Relaxed structures: La2PdCu3Sn4

In La2PdCu3Sn4, one Sn atom in 12 (site 2 of 3) was replaced by Al, Ga or Bi. All runs used one cell of 30 atoms, in which the atoms and the lattice relaxed.

La2PdCu3Sn4 (C222), relaxed in r2SCAN:
{"group": "C222", "cell": {"a": 6.419, "b": 6.432, "c": 10.566}, "sites": [["Cu", "2b", 0, 0.5, 0], ["Cu", "4k", 0.25, 0.25, 0.6301], ["La", "4k", 0.25, 0.25, 0.2424], ["Pd", "2a", 0, 0, 0], ["Sn", "2c", 0, 0.5, 0.5], ["Sn", "2d", 0, 0, 0.5], ["Sn", "4k", 0.25, 0.25, 0.8715]]}

La2PdCu3Sn4 (C222), relaxed in PBEsol:
{"group": "C222", "cell": {"a": 6.355, "b": 6.368, "c": 10.473}, "sites": [["Cu", "2b", 0, 0.5, 0], ["Cu", "4k", 0.25, 0.25, 0.6301], ["La", "4k", 0.25, 0.25, 0.2432], ["Pd", "2a", 0, 0, 0], ["Sn", "2c", 0, 0.5, 0.5], ["Sn", "2d", 0, 0, 0.5], ["Sn", "4k", 0.25, 0.25, 0.8706]]}

Al substituting for Sn (site 2 of 3) in La2PdCu3Sn4 (C222), 1 in 12, relaxed in r2SCAN:
{"group": "C222", "cell": {"a": 6.36, "b": 19.163, "c": 10.602}, "sites": [["Al", "2d", 0, 0, 0.5], ["Cu", "2b", 0, 0.5, 0], ["Cu", "4g", 0, 0.167, 0], ["Cu", "4k", 0.25, 0.25, 0.3725], ["Cu", "8l", 0.2402, 0.078, 0.6289], ["La", "4k", 0.25, 0.25, 0.7543], ["La", "8l", 0.2486, 0.0832, 0.2441], ["Pd", "2a", 0, 0, 0], ["Pd", "4g", 0, 0.3327, 0], ["Sn", "2c", 0, 0.5, 0.5], ["Sn", "4h", 0, 0.1627, 0.5], ["Sn", "4h", 0, 0.3356, 0.5], ["Sn", "4k", 0.25, 0.25, 0.1314], ["Sn", "8l", 0.2496, 0.4165, 0.87]]}

Al substituting for Sn (site 2 of 3) in La2PdCu3Sn4 (C222), 1 in 12, relaxed in PBEsol:
{"group": "C222", "cell": {"a": 6.298, "b": 18.965, "c": 10.513}, "sites": [["Al", "2d", 0, 0, 0.5], ["Cu", "2b", 0, 0.5, 0], ["Cu", "4g", 0, 0.1671, 0], ["Cu", "4k", 0.25, 0.25, 0.3723], ["Cu", "8l", 0.2404, 0.0783, 0.629], ["La", "4k", 0.25, 0.25, 0.754], ["La", "8l", 0.2489, 0.0832, 0.2446], ["Pd", "2a", 0, 0, 0], ["Pd", "4g", 0, 0.3327, 0], ["Sn", "2c", 0, 0.5, 0.5], ["Sn", "4h", 0, 0.1631, 0.5], ["Sn", "4h", 0, 0.3354, 0.5], ["Sn", "4k", 0.25, 0.25, 0.1323], ["Sn", "8l", 0.2497, 0.4165, 0.8691]]}

Ga substituting for Sn (site 2 of 3) in La2PdCu3Sn4 (C222), 1 in 12, relaxed in r2SCAN:
{"group": "C222", "cell": {"a": 6.369, "b": 19.193, "c": 10.567}, "sites": [["Cu", "2b", 0, 0.5, 0], ["Cu", "4g", 0, 0.1659, 0], ["Cu", "4k", 0.25, 0.25, 0.371], ["Cu", "8l", 0.2392, 0.0786, 0.6271], ["Ga", "2d", 0, 0, 0.5], ["La", "4k", 0.25, 0.25, 0.7563], ["La", "8l", 0.2476, 0.083, 0.2458], ["Pd", "2a", 0, 0, 0], ["Pd", "4g", 0, 0.3339, 0], ["Sn", "2c", 0, 0.5, 0.5], ["Sn", "4h", 0, 0.1646, 0.5], ["Sn", "4h", 0, 0.335, 0.5], ["Sn", "4k", 0.25, 0.25, 0.1293], ["Sn", "8l", 0.2495, 0.417, 0.869]]}

Ga substituting for Sn (site 2 of 3) in La2PdCu3Sn4 (C222), 1 in 12, relaxed in PBEsol:
{"group": "C222", "cell": {"a": 6.311, "b": 19.005, "c": 10.466}, "sites": [["Cu", "2b", 0, 0.5, 0], ["Cu", "4g", 0, 0.1657, 0], ["Cu", "4k", 0.25, 0.25, 0.3708], ["Cu", "8l", 0.2392, 0.0787, 0.6269], ["Ga", "2d", 0, 0, 0.5], ["La", "4k", 0.25, 0.25, 0.7561], ["La", "8l", 0.2477, 0.0831, 0.2464], ["Pd", "2a", 0, 0, 0], ["Pd", "4g", 0, 0.334, 0], ["Sn", "2c", 0, 0.5, 0.5], ["Sn", "4h", 0, 0.1648, 0.5], ["Sn", "4h", 0, 0.3349, 0.5], ["Sn", "4k", 0.25, 0.25, 0.1298], ["Sn", "8l", 0.2495, 0.417, 0.868]]}

Bi substituting for Sn (site 2 of 3) in La2PdCu3Sn4 (C222), 1 in 12, relaxed in r2SCAN:
{"group": "C222", "cell": {"a": 6.473, "b": 19.402, "c": 10.528}, "sites": [["Bi", "2d", 0, 0, 0.5], ["Cu", "2b", 0, 0.5, 0], ["Cu", "4g", 0, 0.1663, 0], ["Cu", "4k", 0.25, 0.25, 0.3681], ["Cu", "8l", 0.2405, 0.4124, 0.6311], ["La", "4k", 0.25, 0.25, 0.7608], ["La", "8l", 0.2475, 0.416, 0.2395], ["Pd", "2a", 0, 0, 0], ["Pd", "4g", 0, 0.334, 0], ["Sn", "2c", 0, 0.5, 0.5], ["Sn", "4h", 0, 0.1685, 0.5], ["Sn", "4h", 0, 0.3308, 0.5], ["Sn", "4k", 0.25, 0.25, 0.1259], ["Sn", "8l", 0.2491, 0.083, 0.8726]]}

Bi substituting for Sn (site 2 of 3) in La2PdCu3Sn4 (C222), 1 in 12, relaxed in PBEsol:
{"group": "C222", "cell": {"a": 6.405, "b": 19.205, "c": 10.44}, "sites": [["Bi", "2d", 0, 0, 0.5], ["Cu", "2b", 0, 0.5, 0], ["Cu", "4g", 0, 0.1661, 0], ["Cu", "4k", 0.25, 0.25, 0.3678], ["Cu", "8l", 0.2411, 0.4127, 0.6311], ["La", "4k", 0.25, 0.25, 0.7602], ["La", "8l", 0.2476, 0.4159, 0.2403], ["Pd", "2a", 0, 0, 0], ["Pd", "4g", 0, 0.3342, 0], ["Sn", "2c", 0, 0.5, 0.5], ["Sn", "4h", 0, 0.1683, 0.5], ["Sn", "4h", 0, 0.3309, 0.5], ["Sn", "4k", 0.25, 0.25, 0.1265], ["Sn", "8l", 0.249, 0.0829, 0.8716]]}
